Relaxed structures from a DFT study of Zn on C's site in SiC (F-43m)

They can include metastable forms and reference structures, such as a clean host or a free molecule. Learned potentials proposed many of the starting structures, and made any amorphous part.

A periodic cell (C35Si36Zn, charge -2), relaxed in r2SCAN:
72
Lattice="0 -4.3567 8.7134 8.7134 0 4.3567 -4.3567 8.7134 0" pbc="T T T"
Zn 1.094 1.089 1.091
C -1.152 3.341 1.087
Si -2.207 4.39 2.181
Si 0.022 6.497 2.177
Si 2.292 -0.123 2.301
Si -0.103 2.314 2.291
C 1.089 -1.158 3.343
C -1.135 1.099 3.329
C 3.339 1.086 3.333
C 1.096 3.346 3.327
C -1.094 5.442 3.283
C 3.264 5.439 3.264
C 1.093 7.608 3.264
Si 2.186 2.194 4.336
Si 0.004 0.008 4.351
Si 4.396 0.001 4.382
Si 6.546 2.185 4.357
Si -0.003 4.377 4.389
Si 4.357 4.366 4.356
Si -2.179 6.509 4.398
Si 2.166 6.506 4.357
C 3.283 -1.086 5.449
C 1.096 1.121 5.416
C 3.277 3.274 5.449
C 3.204 7.568 5.444
C 5.481 1.093 5.469
C -1.094 3.274 5.452
C -3.27 5.418 5.48
C 1.086 5.448 5.45
C 5.418 5.473 5.454
Si -0.005 -2.179 6.54
Si 2.181 0.033 6.497
Si 6.563 0.007 6.546
Si -0.005 2.184 6.527
Si 4.371 2.188 6.534
Si 2.176 4.362 6.535
Si 0.024 6.534 6.527
Si 4.341 6.555 6.542
Si -2.185 4.344 6.563
C 1.087 -1.018 7.547
C 5.453 -1.082 7.62
C -1.091 1.094 7.618
C 3.277 1.097 7.608
C -3.281 3.194 7.57
C 1.089 3.261 7.619
C 5.441 3.28 7.635
C -1.042 5.447 7.565
C 3.261 5.444 7.633
Si 2.285 -2.045 8.596
Si 6.528 -2.172 8.71
Si 0 -0.001 8.704
Si 4.387 0.021 8.704
Si -2.188 2.183 8.714
Si 2.177 2.166 8.704
Si 6.524 2.183 8.738
Si -0.027 4.351 8.704
Si 4.348 4.358 8.726
C 5.414 -3.273 9.774
C 7.618 -1.087 9.8
C 3.338 -1.029 9.798
C 1.114 1.058 9.8
C 5.444 1.094 9.793
C -1.029 3.192 9.805
C 3.253 3.255 9.796
Si 4.35 -2.181 10.884
Si 2.195 -0.017 10.888
Si 6.532 0.008 10.887
Si 4.349 2.147 10.874
Si 2.143 4.356 10.86
C 7.553 -3.271 11.91
C 5.445 -1.085 11.979
Si 4.24 4.246 12.956

A periodic cell (C35Si36Zn), relaxed in r2SCAN:
72
Lattice="0 -4.3567 8.7134 8.7134 0 4.3567 -4.3567 8.7134 0" pbc="T T T"
C -1.148 3.312 1.088
Zn 1.155 1.119 1.15
Si -2.211 4.386 2.187
Si 0.031 6.493 2.181
Si -0.225 2.254 2.334
Si 2.365 -0.116 2.368
C 1.099 -1.142 3.334
C 1.091 3.268 3.278
C -1.085 5.433 3.278
C 3.261 5.43 3.259
C 1.103 7.609 3.268
C -1.175 1.07 3.369
C 3.373 1.09 3.365
Si 2.187 6.513 4.343
Si 0.001 -0.003 4.368
Si 4.415 -0.007 4.401
Si 2.196 2.173 4.356
Si 6.516 2.191 4.355
Si 0.001 4.352 4.367
Si 4.353 4.36 4.357
Si -2.17 6.503 4.394
C 3.291 -1.099 5.449
C 1.095 1.102 5.425
C -1.094 3.257 5.447
C 3.278 3.267 5.449
C 1.127 5.438 5.421
C 3.26 7.631 5.446
C 5.483 1.091 5.477
C -3.273 5.423 5.468
C 5.425 5.465 5.45
Si -0.014 -2.172 6.515
Si 2.19 0.024 6.497
Si 0.001 2.173 6.531
Si 4.367 2.181 6.539
Si -2.177 4.343 6.53
Si 2.191 4.352 6.534
Si 0.051 6.524 6.498
Si 4.364 6.553 6.544
Si 6.541 0.005 6.558
C -1.003 5.413 7.52
C 1.087 -1.051 7.554
C 5.448 -1.095 7.616
C -1.094 1.09 7.625
C 3.276 1.083 7.614
C -3.28 3.262 7.621
C 1.096 3.254 7.616
C 5.436 3.274 7.637
C 3.265 5.454 7.624
Si 2.331 -2.108 8.477
Si 6.527 -2.176 8.709
Si 0.002 -0.006 8.709
Si 4.365 -0.001 8.705
Si -2.181 2.182 8.73
Si 2.181 2.163 8.703
Si -0.002 4.339 8.698
Si 4.345 4.361 8.719
Si 6.491 2.178 8.759
C 5.416 -3.272 9.774
C 3.283 -1.098 9.79
C 7.611 -1.087 9.798
C 1.11 1.057 9.795
C 5.414 1.087 9.831
C -1.031 3.206 9.811
C 3.253 3.262 9.797
Si 2.131 4.352 10.847
Si 4.358 -2.191 10.891
Si 2.177 -0.029 10.874
Si 6.527 0 10.898
Si 4.333 2.162 10.888
C 7.536 -3.243 11.898
C 5.434 -1.083 11.979
Si 4.189 4.331 12.907

A periodic cell (C35Si36Zn, atomic moments summing to 1.2 μB), relaxed in r2SCAN:
72
Lattice="0 -4.3567 8.7134 8.7134 0 4.3567 -4.3567 8.7134 0" pbc="T T T"
Zn 1.088 1.141 1.098
C -1.159 3.335 1.089
Si -2.218 4.395 2.185
Si 0.03 6.493 2.176
Si 2.35 -0.146 2.305
Si -0.197 2.308 2.33
C 1.088 -1.118 3.302
C 3.32 1.094 3.308
C 1.087 3.306 3.303
C -1.093 5.445 3.278
C 3.261 5.439 3.262
C 1.091 7.611 3.264
C -1.166 1.09 3.351
Si 2.164 6.504 4.349
Si -0.005 0.011 4.364
Si 4.394 0 4.381
Si 2.178 2.187 4.351
Si 6.527 2.191 4.362
Si -0.005 4.369 4.382
Si 4.353 4.362 4.353
Si -2.176 6.517 4.387
C 3.281 -1.086 5.444
C 1.092 1.106 5.429
C 3.274 3.269 5.442
C 1.104 5.443 5.437
C 5.419 5.47 5.446
C 5.465 1.096 5.463
C -1.095 3.271 5.454
C -3.272 5.434 5.464
C 3.211 7.585 5.454
Si 0 -2.177 6.535
Si 2.187 0.027 6.509
Si -0.001 2.182 6.532
Si 4.363 2.19 6.536
Si -2.178 4.355 6.542
Si 2.185 4.356 6.532
Si 0.043 6.537 6.506
Si 4.344 6.542 6.537
Si 6.536 0.009 6.552
C -1.014 5.434 7.545
C 1.096 -1.054 7.581
C 5.449 -1.085 7.623
C -1.087 1.089 7.621
C 3.279 1.092 7.615
C -3.277 3.234 7.599
C 1.098 3.259 7.617
C 5.436 3.28 7.635
C 3.263 5.449 7.628
Si 2.371 -2.06 8.557
Si 6.533 -2.173 8.711
Si 0.002 -0.003 8.713
Si 4.387 0.026 8.709
Si -2.183 2.171 8.712
Si 2.182 2.169 8.704
Si 0.007 4.349 8.694
Si 4.346 4.36 8.72
Si 6.501 2.192 8.756
C 5.428 -3.269 9.783
C 7.623 -1.09 9.804
C 3.333 -1.042 9.803
C 1.11 1.062 9.796
C 5.436 1.097 9.819
C -1.032 3.207 9.791
C 3.256 3.262 9.8
Si 4.368 -2.174 10.885
Si 2.185 -0.017 10.885
Si 6.535 0.004 10.893
Si 4.341 2.155 10.878
Si 2.146 4.353 10.861
C 7.57 -3.26 11.937
C 5.445 -1.084 11.98
Si 4.189 4.222 12.943

A periodic cell (C35Si36Zn, charge +2), relaxed in r2SCAN:
72
Lattice="0 -4.3567 8.7134 8.7134 0 4.3567 -4.3567 8.7134 0" pbc="T T T"
Zn 1.099 1.258 1.119
C -1.164 3.338 1.096
Si -2.23 4.407 2.196
Si 0.045 6.493 2.185
Si 2.42 -0.173 2.316
Si -0.293 2.319 2.379
C 1.093 -1.066 3.258
C 3.308 1.107 3.285
C 1.089 3.267 3.277
C 3.266 5.441 3.269
C -1.088 5.453 3.276
C 1.1 7.62 3.269
C -1.19 1.081 3.375
Si 4.147 8.561 4.225
Si 2.167 6.501 4.343
Si -0.006 0.019 4.38
Si 4.401 -0.002 4.385
Si 2.179 2.179 4.37
Si 6.516 2.202 4.372
Si -0.009 4.364 4.378
Si 4.358 4.36 4.359
Si -2.16 6.531 4.383
C 3.289 -1.083 5.447
C 1.093 1.094 5.449
C 3.277 3.267 5.441
C 1.125 5.437 5.427
C 5.423 5.476 5.446
C 5.457 1.103 5.462
C -1.092 3.271 5.461
C -3.264 5.455 5.454
C 3.224 7.608 5.471
Si 0.013 -2.173 6.536
Si 2.204 0.023 6.526
Si 0.007 2.183 6.545
Si 4.36 2.194 6.542
Si -2.166 4.371 6.532
Si 2.201 4.354 6.534
Si 0.069 6.538 6.494
Si 4.351 6.541 6.537
Si 6.517 0.014 6.562
C -0.979 5.422 7.536
C 1.105 -1.093 7.633
C 5.453 -1.085 7.63
C -1.079 1.09 7.632
C 3.286 1.091 7.628
C -3.266 3.286 7.644
C 1.117 3.258 7.619
C 5.434 3.284 7.642
C 3.274 5.458 7.628
Si 2.479 -2.05 8.514
Si 6.549 -2.168 8.715
Si 0.005 0.004 8.732
Si 4.398 0.036 8.716
Si -2.174 2.167 8.721
Si 2.194 2.173 8.711
Si 0.048 4.349 8.692
Si 4.349 4.37 8.722
Si 6.484 2.201 8.777
C 5.452 -3.261 9.794
C 7.635 -1.087 9.814
C 3.337 -1.049 9.818
C 1.114 1.07 9.802
C -1.023 3.224 9.78
C 3.268 3.272 9.81
C 5.435 1.104 9.851
Si 4.396 -2.167 10.89
Si 2.187 -0.01 10.887
Si 6.545 0.005 10.907
Si 4.335 2.164 10.89
Si 2.158 4.351 10.866
C 7.599 -3.242 11.972
C 5.452 -1.081 11.987

A periodic cell (C35Si36Zn, charge +2, atomic moments summing to 1.2 μB), relaxed in r2SCAN:
72
Lattice="0 -4.3567 8.7134 8.7134 0 4.3567 -4.3567 8.7134 0" pbc="T T T"
C -1.141 3.328 1.082
Zn 1.183 1.161 1.173
Si -2.217 4.404 2.196
Si 0.046 6.494 2.189
Si 2.383 -0.221 2.384
Si -0.239 2.36 2.358
C 1.087 -1.136 3.331
C -1.14 1.092 3.331
C 3.318 1.093 3.31
C 1.104 3.282 3.278
C -1.082 5.446 3.284
C 3.27 5.443 3.268
C 1.107 7.62 3.273
Si 2.175 6.51 4.348
Si 0.004 0.012 4.381
Si 4.404 -0.002 4.391
Si 2.19 2.184 4.368
Si 6.516 2.197 4.364
Si -0.001 4.372 4.385
Si 4.357 4.36 4.36
Si -2.165 6.506 4.409
C 1.093 1.115 5.433
C 3.276 3.272 5.447
C 1.123 5.447 5.44
C 5.429 5.467 5.45
C 3.288 -1.085 5.453
C 5.465 1.103 5.465
C -1.089 3.274 5.458
C -3.268 5.435 5.471
C 3.262 7.631 5.468
Si 0.004 -2.162 6.518
Si 2.196 0.05 6.498
Si 0.004 2.187 6.541
Si 4.365 2.195 6.541
Si -2.171 4.364 6.534
Si 2.194 4.355 6.542
Si 0.054 6.547 6.51
Si 6.528 0.021 6.553
Si 4.361 6.532 6.552
C 5.458 -1.081 7.626
C 1.086 -1.032 7.568
C -1.089 1.097 7.626
C 3.28 1.099 7.622
C -3.255 3.27 7.633
C 1.098 3.267 7.624
C 5.443 3.282 7.638
C -1.026 5.439 7.571
C 3.269 5.451 7.632
Si 2.367 -1.995 8.474
Si 6.543 -2.169 8.714
Si 0.006 0.022 8.712
Si 4.384 0.027 8.704
Si -2.171 2.167 8.73
Si 2.186 2.18 8.709
Si 0.023 4.354 8.712
Si 4.352 4.365 8.724
Si 6.5 2.2 8.761
C 5.445 -3.261 9.795
C 3.298 -1.075 9.807
C 7.622 -1.081 9.805
C 1.115 1.073 9.799
C 5.437 1.098 9.832
C -1.028 3.213 9.802
C 3.266 3.27 9.808
Si 4.378 -2.182 10.892
Si 2.186 0 10.882
Si 6.539 0.003 10.903
Si 4.34 2.161 10.88
Si 2.157 4.354 10.865
C 7.601 -3.239 11.962
C 5.443 -1.082 11.983
Si 4.176 4.215 12.902

A periodic cell (C35Si36Zn, charge +4), relaxed in r2SCAN:
72
Lattice="0 -4.3567 8.7134 8.7134 0 4.3567 -4.3567 8.7134 0" pbc="T T T"
C -1.133 3.3 1.064
Zn 1.835 1.832 1.836
Si -2.232 4.391 2.189
Si 0.035 6.496 2.182
Si 2.351 -0.31 2.351
Si -0.314 2.357 2.353
C 1.06 -1.135 3.295
C -1.139 1.068 3.295
C 3.259 1.09 3.254
C 1.096 3.258 3.253
C -1.092 5.439 3.264
C 3.274 5.447 3.269
C 1.093 7.617 3.262
Si 2.175 6.52 4.344
Si -0.009 -0.003 4.373
Si 4.386 -0.03 4.376
Si 2.179 2.183 4.438
Si 6.511 2.178 4.353
Si 4.353 4.35 4.355
Si -0.032 4.372 4.382
Si -2.178 6.491 4.396
C 3.266 -1.095 5.437
C 1.071 1.095 5.438
C 5.435 1.093 5.439
C -1.098 3.257 5.446
C 3.272 3.27 5.449
C 1.112 5.436 5.427
C 5.427 5.451 5.436
C -3.279 5.428 5.453
C 3.272 7.636 5.463
Si -0.011 -2.181 6.504
Si 2.188 0.037 6.496
Si 6.507 -0.001 6.528
Si -0.011 2.179 6.545
Si 4.356 2.184 6.537
Si -2.186 4.347 6.517
Si 2.183 4.352 6.541
Si 0.043 6.539 6.494
Si 4.34 6.507 6.533
C 1.064 -1.063 7.577
C 5.444 -1.099 7.615
C -1.094 1.082 7.62
C 3.263 1.088 7.617
C -3.25 3.272 7.636
C 1.086 3.266 7.616
C 5.436 3.267 7.628
C -1.057 5.42 7.581
C 3.261 5.44 7.619
Si 2.353 -2.005 8.402
Si 6.546 -2.18 8.7
Si -0.004 0.017 8.704
Si 4.379 0.024 8.675
Si -2.183 2.145 8.707
Si 2.179 2.187 8.698
Si 0.027 4.35 8.709
Si 4.341 4.354 8.711
Si 6.484 2.189 8.753
C 5.461 -3.273 9.793
C 3.261 -1.105 9.804
C 7.617 -1.091 9.794
C 1.096 1.082 9.785
C 5.429 1.079 9.825
C -1.06 3.222 9.775
C 3.266 3.26 9.801
Si 4.446 -2.182 10.886
Si 6.541 -0.005 10.892
Si 2.184 0.076 10.885
Si 4.341 2.169 10.877
Si 2.177 4.338 10.873
C 7.627 -3.248 11.987
C 5.448 -1.087 11.981
Si 4.23 4.232 12.942

A periodic cell (C35Si36Zn, charge -1, atomic moments summing to 0.6 μB), relaxed in r2SCAN:
72
Lattice="0 -4.3567 8.7134 8.7134 0 4.3567 -4.3567 8.7134 0" pbc="T T T"
Zn 1.11 1.091 1.106
C -1.147 3.327 1.091
Si -2.208 4.39 2.185
Si 0.025 6.499 2.178
Si 2.33 -0.105 2.338
Si -0.158 2.28 2.317
C 1.095 -1.143 3.336
C 1.092 3.31 3.305
C -1.089 5.44 3.281
C 3.261 5.437 3.26
C 1.096 7.611 3.265
C -1.157 1.088 3.351
C 3.357 1.094 3.351
Si 2.189 2.189 4.348
Si 0 0.005 4.36
Si 4.407 0.001 4.392
Si 6.533 2.189 4.357
Si 0 4.367 4.38
Si 4.354 4.366 4.356
Si -2.174 6.51 4.394
Si 2.175 6.511 4.351
C 3.287 -1.089 5.448
C 1.095 1.113 5.421
C 3.277 3.274 5.449
C 1.105 5.444 5.436
C 3.225 7.596 5.443
C 5.482 1.096 5.474
C -1.094 3.269 5.451
C -3.272 5.425 5.473
C 5.422 5.471 5.451
Si -0.01 -2.174 6.53
Si 2.186 0.029 6.498
Si -0.002 2.182 6.529
Si 4.368 2.188 6.538
Si -2.182 4.347 6.546
Si 2.184 4.36 6.535
Si 0.039 6.532 6.512
Si 4.352 6.557 6.541
Si 6.553 0.009 6.551
C -1.021 5.433 7.541
C 5.451 -1.085 7.618
C 1.088 -1.034 7.554
C -1.092 1.095 7.623
C 3.277 1.092 7.612
C -3.283 3.226 7.589
C 1.092 3.261 7.618
C 5.438 3.28 7.637
C 3.263 5.453 7.629
Si 2.311 -2.08 8.543
Si 6.527 -2.171 8.71
Si 0.001 -0.003 8.708
Si 4.377 0.014 8.706
Si -2.186 2.187 8.721
Si 2.179 2.168 8.703
Si -0.015 4.35 8.699
Si 4.347 4.362 8.722
Si 6.507 2.185 8.75
C 5.413 -3.269 9.774
C 3.314 -1.057 9.791
C 7.615 -1.085 9.802
C 1.11 1.061 9.797
C 5.43 1.093 9.811
C -1.034 3.207 9.808
C 3.252 3.261 9.795
Si 4.354 -2.18 10.887
Si 2.185 -0.021 10.881
Si 6.53 0.007 10.893
Si 4.341 2.157 10.879
Si 2.134 4.357 10.851
C 7.539 -3.256 11.901
C 5.441 -1.081 11.981
Si 4.206 4.286 12.924

A periodic cell (C35Si36Zn, charge +1, atomic moments summing to 0.6 μB), relaxed in r2SCAN:
72
Lattice="0 -4.3567 8.7134 8.7134 0 4.3567 -4.3567 8.7134 0" pbc="T T T"
C -1.158 3.312 1.084
Zn 1.144 1.198 1.15
Si -2.223 4.385 2.183
Si 0.031 6.488 2.176
Si 2.367 -0.173 2.346
Si -0.262 2.279 2.357
C 1.085 -1.129 3.304
C 3.324 1.087 3.312
C 1.086 3.266 3.273
C -1.092 5.434 3.27
C 3.258 5.43 3.256
C 1.097 7.609 3.261
C -1.193 1.066 3.366
Si 4.348 4.351 4.35
Si 2.175 6.504 4.336
Si -0.013 -0.002 4.369
Si 4.398 -0.011 4.383
Si 2.178 2.172 4.355
Si 6.51 2.187 4.357
Si -0.007 4.353 4.366
Si -2.173 6.503 4.387
C 3.282 -1.097 5.438
C 1.085 1.095 5.423
C -1.098 3.256 5.445
C 3.27 3.258 5.437
C 1.124 5.434 5.415
C 5.419 5.459 5.44
C 5.46 1.089 5.461
C -3.275 5.425 5.457
C 3.247 7.62 5.452
Si -0.005 -2.178 6.516
Si 2.186 0.022 6.497
Si -0.002 2.172 6.53
Si 4.357 2.181 6.534
Si -2.172 4.348 6.523
Si 2.188 4.346 6.526
Si 0.053 6.525 6.487
Si 4.351 6.533 6.536
Si 6.52 0.003 6.553
C -0.994 5.413 7.518
C 1.088 -1.063 7.566
C 5.443 -1.098 7.616
C -1.093 1.082 7.62
C 3.272 1.081 7.612
C -3.272 3.263 7.623
C 1.098 3.251 7.612
C 5.431 3.27 7.632
C 3.261 5.445 7.62
Si 2.378 -2.086 8.472
Si 6.53 -2.181 8.704
Si 0 -0.009 8.709
Si 4.37 0.009 8.701
Si -2.182 2.163 8.719
Si 2.181 2.163 8.699
Si 0.014 4.34 8.69
Si 4.342 4.355 8.713
Si 6.481 2.18 8.761
C 5.429 -3.274 9.781
C 3.297 -1.086 9.793
C 7.612 -1.097 9.8
C 1.104 1.058 9.79
C 5.415 1.086 9.834
C -1.041 3.212 9.793
C 3.254 3.259 9.799
Si 4.366 -2.188 10.881
Si 2.175 -0.026 10.872
Si 6.527 -0.006 10.896
Si 4.33 2.155 10.881
Si 2.144 4.347 10.854
C 7.574 -3.25 11.938
C 5.435 -1.093 11.975
Si 4.185 4.258 12.92

A periodic cell (C35Si36Zn, charge +1, atomic moments summing to 1.8 μB), relaxed in r2SCAN:
72
Lattice="0 -4.3567 8.7134 8.7134 0 4.3567 -4.3567 8.7134 0" pbc="T T T"
Zn 1.09 1.083 1.09
C -1.132 3.312 1.084
Si -2.213 4.387 2.187
Si 0.028 6.491 2.18
Si -0.168 2.351 2.348
Si 2.352 -0.178 2.352
C 1.084 -1.137 3.317
C -1.127 1.087 3.314
C 3.317 1.09 3.311
C 1.1 3.31 3.307
C -1.09 5.438 3.279
C 3.265 5.434 3.262
C 1.092 7.607 3.265
Si 0.002 0.003 4.37
Si 4.397 -0.008 4.384
Si 2.185 2.184 4.363
Si 6.527 2.179 4.358
Si -0.004 4.372 4.392
Si 4.355 4.353 4.354
Si -2.174 6.502 4.396
Si 2.16 6.496 4.35
C 3.28 -1.093 5.447
C 1.09 1.105 5.43
C 3.274 3.267 5.447
C 1.098 5.438 5.45
C 5.429 5.457 5.445
C 5.465 1.092 5.461
C -1.092 3.267 5.453
C -3.273 5.425 5.465
C 3.223 7.581 5.451
Si -0.003 -2.182 6.525
Si 2.189 0.032 6.5
Si 6.537 0.005 6.54
Si -0.002 2.178 6.535
Si 4.364 2.185 6.536
Si -2.184 4.347 6.537
Si 2.184 4.35 6.54
Si 0.038 6.538 6.516
Si 4.35 6.527 6.538
C 5.454 -1.088 7.622
C 1.085 -1.047 7.575
C -1.09 1.086 7.621
C 3.276 1.089 7.615
C -3.269 3.216 7.585
C 1.09 3.259 7.62
C 5.442 3.272 7.632
C -1.05 5.437 7.58
C 3.266 5.442 7.628
Si 2.347 -2.009 8.54
Si 6.536 -2.179 8.71
Si 0.001 0.008 8.708
Si 4.389 0.022 8.702
Si -2.183 2.162 8.713
Si 2.179 2.169 8.703
Si 6.509 2.188 8.747
Si 0.006 4.349 8.705
Si 4.347 4.352 8.719
C 5.43 -3.271 9.784
C 3.316 -1.054 9.804
C 7.622 -1.093 9.801
C 1.106 1.065 9.796
C 5.447 1.085 9.807
C -1.046 3.214 9.796
C 3.258 3.255 9.797
Si 4.372 -2.182 10.888
Si 2.186 -0.005 10.886
Si 6.537 -0.005 10.893
Si 4.344 2.142 10.865
Si 2.145 4.344 10.856
C 7.575 -3.267 11.934
C 5.447 -1.09 11.981
Si 4.182 4.182 12.898

A periodic cell (C35Si36Zn, charge +3, atomic moments summing to 0.6 μB), relaxed in r2SCAN:
72
Lattice="0 -4.3567 8.7134 8.7134 0 4.3567 -4.3567 8.7134 0" pbc="T T T"
Zn 1.083 1.23 1.085
C -1.121 3.3 1.09
Si -2.22 4.393 2.198
Si 0.033 6.5 2.187
Si 2.389 -0.207 2.377
Si -0.258 2.37 2.431
C 1.075 -1.095 3.284
C -1.158 1.079 3.344
C 3.285 1.107 3.276
C 1.099 3.29 3.292
C -1.09 5.449 3.275
C 3.268 5.438 3.265
C 1.096 7.621 3.266
Si 2.162 6.497 4.338
Si -0.007 0.012 4.389
Si 4.395 -0.005 4.383
Si 2.179 2.186 4.378
Si 6.516 2.187 4.367
Si -0.009 4.379 4.392
Si 4.356 4.35 4.356
Si -2.165 6.513 4.395
C 3.282 -1.084 5.444
C 1.086 1.103 5.442
C 3.274 3.267 5.444
C 1.121 5.443 5.436
C 5.432 5.456 5.443
C 5.453 1.099 5.455
C -1.092 3.27 5.456
C -3.27 5.443 5.454
C 3.249 7.615 5.461
Si 0.008 -2.174 6.52
Si 2.2 0.041 6.506
Si 6.519 0.014 6.547
Si 0.001 2.184 6.545
Si 4.359 2.192 6.538
Si -2.172 4.364 6.523
Si 2.195 4.351 6.539
Si 0.062 6.546 6.497
Si 4.353 6.52 6.537
C 1.091 -1.068 7.603
C 5.455 -1.085 7.624
C -1.084 1.087 7.63
C 3.279 1.093 7.623
C -3.253 3.255 7.614
C 1.1 3.264 7.621
C 5.439 3.275 7.636
C -1.013 5.431 7.558
C 3.27 5.451 7.627
Si 2.444 -1.99 8.467
Si 6.548 -2.172 8.711
Si 0.008 0.016 8.72
Si 4.391 0.032 8.7
Si -2.178 2.154 8.717
Si 2.185 2.178 8.705
Si 0.036 4.357 8.7
Si 4.348 4.362 8.716
Si 6.488 2.198 8.769
C 5.45 -3.261 9.793
C 3.304 -1.067 9.812
C 7.627 -1.09 9.811
C 1.102 1.081 9.799
C 5.439 1.088 9.834
C -1.064 3.25 9.785
C 3.266 3.265 9.804
Si 4.388 -2.174 10.886
Si 2.179 0.004 10.884
Si 6.542 -0.004 10.905
Si 4.334 2.145 10.867
Si 2.155 4.345 10.857
C 7.614 -3.249 11.974
C 5.45 -1.091 11.985
Si 4.15 4.145 12.868

A periodic cell (C35Si36Zn, charge +4), relaxed in r2SCAN:
72
Lattice="0 -4.3567 8.7134 8.7134 0 4.3567 -4.3567 8.7134 0" pbc="T T T"
C -1.109 3.267 1.11
Si -2.25 4.401 2.239
Si 2.148 4.384 2.197
Si -0.026 6.54 2.207
Si 2.257 -0.098 2.302
Si -0.219 2.379 2.506
C 1.035 -1.07 3.274
C -1.149 1.081 3.324
C 3.228 1.121 3.274
C 1.083 3.304 3.327
C 3.236 5.447 3.286
C -1.118 5.457 3.291
C 1.057 7.631 3.287
Si 4.14 8.409 4.19
Si -0.028 0.011 4.399
Si 4.333 0 4.379
Si 2.158 2.19 4.406
Si 6.427 2.188 4.383
Si -0.04 4.396 4.419
Si 4.319 4.359 4.379
Si -2.2 6.543 4.383
Si 2.112 6.496 4.361
C 3.241 -1.081 5.463
C 1.055 1.097 5.473
C 5.404 1.096 5.469
C -1.122 3.278 5.473
C 3.243 3.275 5.47
C 1.073 5.446 5.469
C 5.415 5.449 5.461
C -3.294 5.451 5.454
C 3.205 7.589 5.483
Si -0.029 -2.171 6.476
Si 4.377 -2.155 6.519
Si 2.185 0.045 6.527
Si -2.209 4.369 6.539
Si 6.488 0.011 6.55
Si -0.026 2.195 6.563
Si 4.322 2.196 6.558
Si 2.158 4.356 6.562
Si 4.32 6.516 6.563
C 5.424 -1.079 7.641
C -1.119 1.098 7.642
C 3.246 1.097 7.649
C -3.279 3.235 7.611
C 1.067 3.27 7.644
C -1.071 5.437 7.612
C 3.239 5.448 7.647
C 1.055 -1.089 7.656
C 5.416 3.27 7.653
Si 2.465 -1.982 8.545
Si 6.514 -2.172 8.725
Si 4.37 0.042 8.717
Si -0.025 0.087 8.738
Si -2.207 2.164 8.732
Si 2.154 2.191 8.725
Si 0.005 4.358 8.727
Si 4.318 4.362 8.729
Si 6.469 2.202 8.781
Zn 0.35 -2.547 9.115
C 5.426 -3.254 9.823
C 7.591 -1.078 9.82
C 3.28 -1.049 9.845
C 1.063 1.109 9.827
C 5.423 1.089 9.837
C -1.127 3.286 9.794
C 3.244 3.268 9.822
Si 4.354 -2.168 10.913
Si 6.512 0.004 10.919
Si 4.311 2.14 10.874
Si 2.124 4.331 10.876
C 7.602 -3.252 12.012
C 5.417 -1.077 12.002

A periodic cell (C35Si36Zn, charge +4), relaxed in r2SCAN:
72
Lattice="0 -4.3567 8.7134 8.7134 0 4.3567 -4.3567 8.7134 0" pbc="T T T"
Zn 1.049 1.049 1.07
C -1.113 3.266 1.066
Si -2.233 4.373 2.189
Si 0.026 6.473 2.177
Si 2.419 -0.258 2.413
Si -0.255 2.413 2.421
C 1.068 -1.126 3.276
C -1.109 1.06 3.278
C 3.284 1.083 3.278
C 1.101 3.267 3.279
C -1.096 5.422 3.264
C 3.258 5.413 3.253
C 1.084 7.596 3.256
Si 6.501 2.159 4.349
Si 4.347 4.322 4.343
Si 2.14 6.464 4.329
Si -0.004 -0.014 4.379
Si 4.393 -0.031 4.381
Si 2.176 2.162 4.376
Si -0.023 4.361 4.392
Si -2.171 6.481 4.39
C 3.27 -1.11 5.439
C 1.075 1.082 5.435
C 5.446 1.078 5.446
C -1.101 3.249 5.448
C 3.264 3.247 5.436
C -3.282 5.418 5.441
C 1.098 5.418 5.443
C 5.426 5.427 5.427
C 3.244 7.587 5.447
Si -0.008 -2.199 6.499
Si 2.192 0.025 6.491
Si 6.511 -0.01 6.523
Si -0.009 2.163 6.538
Si 4.349 2.169 6.527
Si -2.194 4.339 6.509
Si 2.184 4.327 6.535
Si 0.04 6.533 6.502
Si 4.348 6.488 6.525
C 1.067 -1.091 7.597
C 5.451 -1.105 7.613
C -1.096 1.069 7.617
C 3.266 1.071 7.612
C -3.265 3.224 7.595
C 1.083 3.247 7.614
C 5.435 3.25 7.621
C -1.079 5.414 7.599
C 3.263 5.426 7.614
Si 2.414 -1.953 8.463
Si 6.542 -2.196 8.698
Si -0.005 0.007 8.705
Si 4.386 0.013 8.68
Si -2.189 2.127 8.705
Si 2.171 2.158 8.692
Si 6.49 2.183 8.746
Si 0.023 4.336 8.699
Si 4.338 4.337 8.703
C 5.437 -3.279 9.78
C 3.284 -1.094 9.807
C 7.62 -1.109 9.792
C 1.092 1.061 9.786
C 5.445 1.06 9.807
C -1.078 3.228 9.775
C 3.257 3.24 9.788
Si 4.324 2.111 10.838
Si 2.135 4.318 10.834
Si 4.381 -2.199 10.881
Si 2.171 -0.009 10.873
Si 6.539 -0.028 10.892
C 7.593 -3.273 11.949
C 5.443 -1.111 11.97
Si 4.087 4.076 12.793
